Relaxed structures: SiGe

The crystal structure of SiGe was changed from Cm to zinc blende, wurtzite or NiAs type. The composition was held, and the atoms and the lattice relaxed within each structure's symmetry.

SiGe (Cm), relaxed in PBEsol (VASP):
{"group": "Cm", "cell": {"a": 17.124, "b": 3.936, "c": 7.862, "beta": 103.27}, "sites": [["Ge", "2a", 0.0859, 0, 0.2932], ["Ge", "2a", 0.086, 0, 0.7928], ["Ge", "2a", 0.251, 0.5, 0.624], ["Ge", "2a", 0.4132, 0, 0.958], ["Ge", "2a", 0.4977, 0.5, 0.4982], ["Ge", "2a", 0.4996, 0.5, 0.0004], ["Si", "2a", 0.1685, 0.5, 0.3313], ["Si", "2a", 0.1695, 0.5, 0.8376], ["Si", "2a", 0.2501, 0.5, 0.1265], ["Si", "2a", 0.3305, 0, 0.1695], ["Si", "2a", 0.334, 0, 0.6629], ["Si", "2a", 0.414, 0, 0.4556]]}
